Crystal record: Nd2Pr2Cr2As5 (P-3m1)

The starting structure is that of Pr4Mn2As5 (P-3m1), with the Pr on one of its sites replaced by Nd, and Mn replaced by Cr.

VASP relaxed the atoms and the lattice in PBE, with PBE PAW potentials (Cr_pv, As, Pr_3, Nd_3), a 520 eV cutoff, Gaussian smearing of 0.1 eV and 7×7×2 k-points along the computed cell's own vectors. The spins are collinear and spin–orbit coupling is left out, so no moment has an orbital part. An atom's moment is the part within a sphere round it, so the atoms' moments needn't add up to the cell's. In a test, such moments on V to Ni lay typically 0.2 to 0.4 μB from measured ordered moments. In a test, a search of spin orders like the one below ended with antiparallel spins for three in four known antiferromagnets, and with parallel ones for seven in eight ferromagnets.

Computing times, on virtual CPUs of a shared Intel Xeon server
Method | k-points | Work | Runs | Total CPU time
PBE (VASP) | 7×7×2 | 1 cell of 11 atoms, relaxed | 8 | 3.5 h
A total includes any relaxation, mostly from another method's geometry, and further runs for band edges, spin states, other properties or references, whose cells and meshes can differ.

The 4f electrons of Pr are frozen in the core, as in Pr³⁺, so no computed moment includes theirs. By Hund's rules the free ion has 3.2 μB, from spin and orbit together, and a crystal's field can lower that. The 4f electrons of Nd are frozen in the core, as in Nd³⁺, so no computed moment includes theirs. By Hund's rules the free ion has 3.27 μB, from spin and orbit together, and a crystal's field can lower that. The PBE formation energy is against the pure elements, each relaxed by the same method, and has no fitted corrections. In a test on known compounds, such values lay typically 0.05 eV per atom from measured enthalpies, and over 0.18 in one case of ten. It doesn't show whether the crystal is stable against other compounds.

The crystal is trigonal (P-3m1). Its 11-atom cell in POSCAR format:
Nd2Pr2Cr2As5
1.0
4.2274 0 0
-2.1137 3.661 0
0 0 17.6408
Cr As Pr Nd
2 5 2 2
Direct
0.6667 0.3333 0.452
0.3333 0.6667 0.548
0.6667 0.3333 0.5943
0.3333 0.6667 0.4057
0.6667 0.3333 0.2027
0.3333 0.6667 0.7973
0 0 0
0.6667 0.3333 0.8995
0.3333 0.6667 0.1005
0 0 0.7004
0 0 0.2996

Spin moments in μB, without the 4f electrons of Pr and Nd, in the same order of atoms:
PBE: 3.24 −3.24 0.06 −0.06 0.01 −0.01 0.00 0.00 0.00 −0.03 0.03

Net spin moment of the 11-atom cell, without the 4f electrons of Pr and Nd: PBE gives 0.00 μB
Formation energy: PBE gives −1.046 eV/atom
Volume: PBE gives 24.82 Å³ per atom

In PBE the state given has antiparallel spins that cancel, and no gap or one of under 0.1 eV. Its spins started with sizes of 3 μB on Cr. The crystal was first relaxed from a start with parallel spins, and two other patterns of signs were then tried at that geometry. The lower lay 104 meV per atom of Cr below the first state, so it was relaxed in its turn and is the one given. The first had parallel spins, with a net moment of 7.86 μB for this cell. An order that wasn't tried may lie lower. The relaxation kept the symmetry of the atoms and their starting spins. Any distortions of under 0.02 Å were then averaged out.